EuMg2Ag4 (I4/mmm)

EuMg2Ag4 was modelled from BaMg2Ag4 (I4/mmm) by replacing Ba by Eu.

Method
PBEsol: plane-wave DFT (VASP), gave the structure
HSE06: hybrid DFT (VASP), at the PBEsol geometry
SevenNet-0: machine-learned potential, relaxed for itself
r2SCAN: meta-GGA DFT (VASP), relaxed for itself

Computing times, on virtual CPUs of a shared Intel Xeon server
Method | k-points | One run
PBEsol (VASP) | 8×8×8 | 4.2 min on 6 CPUs
r2SCAN (VASP) | 8×8×8 | 6.7 min on 16 CPUs
HSE06 (VASP) | 6×6×6 | 17 min on 16 CPUs
SevenNet-0 | n/a | under 1 s on 1 CPU
One run is the wall time to compute the 7-atom cell from scratch, at fixed geometry with those k-points, plus any analysis of its bands, orbitals and charges, which differs between methods. HSE06 (VASP) takes its exact exchange from every second k-point along each axis.

Optical values are for the mean permittivity over polarisations, from direct transitions, broadened by 0.1 eV or more, and lack excitons, local fields and phonons. They have a k-mesh of their own (12×12×12), which can leave them a few per cent off. Free electrons have Gaussian fillings of 0.2 eV here, and an assumed damping of 0.1 eV. In tests on known metals, the reflectance of orange or red light was typically 5 points off, but up to 30 in coloured ones such as copper and gold. Where d or f shells are partly filled, semilocal DFT can put their empty levels several eV too low, or make an insulator a metal, and the spectrum is then far off. In tests on known crystals, the index and extinction at 193 nm were typically 0.1 off, and at times 0.6. PBEsol: Without U the 4f levels lie too near the Fermi level. HSE06: An open 4f shell can settle in one of several states. r2SCAN: Without U the 4f levels lie too near the Fermi level. HSE06 tends to make a metal's bands too wide and its moments too large, so a GGA is often nearer to measurement. Bulk EuMg2Ag4 was computed with parallel spins. At its relaxed geometry under PBEsol, one antiparallel start ends within 15 meV per magnetic atom, so the true order is left open.

Structure
{"space_group": "I4/mmm (No. 139)", "abc_angstrom": [7.087, 7.087, 5.568], "angles": [90, 90, 90], "sites": [["Mg", "4d", 0, 0.5, 0.25], ["Ag", "8h", 0.3056, 0.3056, 0], ["Eu", "2a", 0, 0, 0]]}

Stability
At 0 K, SevenNet-0 finds no imaginary vibration in a supercell of 56 atoms.

Properties
Property | PBEsol | HSE06 | SevenNet-0 | r2SCAN
Formation energy (eV/atom) | −0.267 | n/a | −0.265 | −0.255
Spin moment per atom (μB) | 1.00 | 1.02 | n/a | 1.01
Volume per atom (Å³) | 19.97 | n/a | 21.60 | 20.67
Reflectance at 589 nm (%) | 72.6 | n/a | n/a | 74.2
Refractive index at 589 nm | 1.29 | n/a | n/a | 1.28
Extinction coefficient at 193 nm | 1.39 | n/a | n/a | 1.39

It has no band gap in PBEsol, and the states at the Fermi level are mainly Eu f. It has none in HSE06 either.